Relaxed structures: NaBiS2

Films of NaBiS2 with (11-20) faces were cut to different thicknesses. Each has the bulk's composition, and bare surfaces. Indices refer to the conventional cell of the ordered crystal (R-3m). On the cubic axes of the simpler crystal in which Na and Bi aren't told apart, (11-20) is of the type {110}. The in-plane lattice was held at the bulk's, and all atoms relaxed.

The (11-20) surface of NaBiS2 (R-3m), 4.1 Å film, relaxed in PBE (GPAW):
8
Lattice="7.2074 -0.0023 0 -2.2941 6.6622 0 0 0 15.037" pbc="T T F"
S 1.12 1.552 6.67
Bi -1.147 3.331 6.701
S 3.794 5.108 6.67
Na 3.604 -0.001 6.76
Bi 0 0 8.336
Na 2.457 3.33 8.277
S 4.941 1.777 8.367
S -0.027 4.883 8.367

The (11-20) surface of NaBiS2 (R-3m), 4.1 Å film, relaxed in optB88-vdW (SIESTA):
8
Lattice="7.1689 -0.0302 0 -2.3076 6.7015 0 0 0 15.037" pbc="T T F"
Na 3.584 -0.015 6.717
S 1.14 1.564 6.656
Bi -1.154 3.351 6.66
S 3.721 5.107 6.656
Na 2.431 3.336 8.32
Bi 0 0 8.377
S 4.875 1.757 8.381
S -0.014 4.915 8.381

The (11-20) surface of NaBiS2 (R-3m), 6.1 Å film, relaxed in PBE (GPAW):
12
Lattice="7.2074 -0.0023 0 -2.2941 6.6622 0 0 0 17.074" pbc="T T F"
Na 3.604 -0.001 6.603
S 1.06 1.703 6.579
Bi -1.147 3.331 6.608
S 3.853 4.957 6.579
Bi 0 0 8.537
S 4.932 1.773 8.537
Na 2.457 3.33 8.537
S -0.019 4.887 8.537
Na 3.604 -0.001 10.471
S 1.06 1.703 10.495
Bi -1.147 3.331 10.466
S 3.853 4.957 10.495

The (11-20) surface of NaBiS2 (R-3m), 6.1 Å film, relaxed in optB88-vdW (SIESTA):
12
Lattice="7.1689 -0.0302 0 -2.3076 6.7015 0 0 0 17.074" pbc="T T F"
Na 3.584 -0.015 6.574
S 1.088 1.712 6.55
Bi -1.154 3.351 6.552
S 3.773 4.959 6.55
Bi 0 0 8.537
S 4.861 1.739 8.537
Na 2.431 3.336 8.537
S 0 4.933 8.537
Na 3.584 -0.015 10.5
S 1.088 1.712 10.524
Bi -1.154 3.351 10.522
S 3.773 4.959 10.524

The (11-20) surface of NaBiS2 (R-3m), 8.1 Å film, relaxed in PBE (GPAW):
16
Lattice="7.2074 -0.0023 0 -2.2941 6.6622 0 0 0 19.111" pbc="T T F"
Na 3.604 -0.001 6.54
S 1.122 1.613 6.512
S 3.791 5.047 6.512
Bi -1.147 3.331 6.602
Bi 0 0 8.203
S 4.907 1.739 8.267
Na 2.457 3.33 8.272
S 0.006 4.921 8.267
Na 3.604 -0.001 10.839
S 1.153 1.59 10.844
S 3.76 5.07 10.844
Bi -1.147 3.331 10.908
Bi 0 0 12.509
S 4.938 1.716 12.599
Na 2.457 3.33 12.571
S -0.025 4.944 12.599

The (11-20) surface of NaBiS2 (R-3m), 8.1 Å film, relaxed in optB88-vdW (SIESTA):
16
Lattice="7.1689 -0.0302 0 -2.3076 6.7015 0 0 0 19.111" pbc="T T F"
Na 3.584 -0.015 6.519
S 1.15 1.641 6.527
S 3.712 5.031 6.527
Bi -1.154 3.351 6.615
Bi 0 0 8.266
S 4.833 1.705 8.338
S 0.029 4.966 8.338
Na 2.431 3.336 8.363
Na 3.584 -0.015 10.748
S 1.183 1.615 10.773
Bi -1.154 3.351 10.845
S 3.679 5.056 10.773
Bi 0 0 12.496
S 4.865 1.68 12.584
Na 2.431 3.336 12.592
S -0.004 4.991 12.584
